Relaxed structures: NaMoO3

The crystal structure of NaMoO3 was changed from R-3c to R3c or Pm-3m. The composition was held, and the atoms and the lattice relaxed within each structure's symmetry.

NaMoO3 (Pm-3m), unstable to distortion according to a learned potential, relaxed in PBEsol (VASP):
{"group": "Pm-3m", "cell": {"a": 3.862}, "sites": [["Mo", "1a", 0, 0, 0], ["Na", "1b", 0.5, 0.5, 0.5], ["O", "3d", 0, 0, 0.5]]}
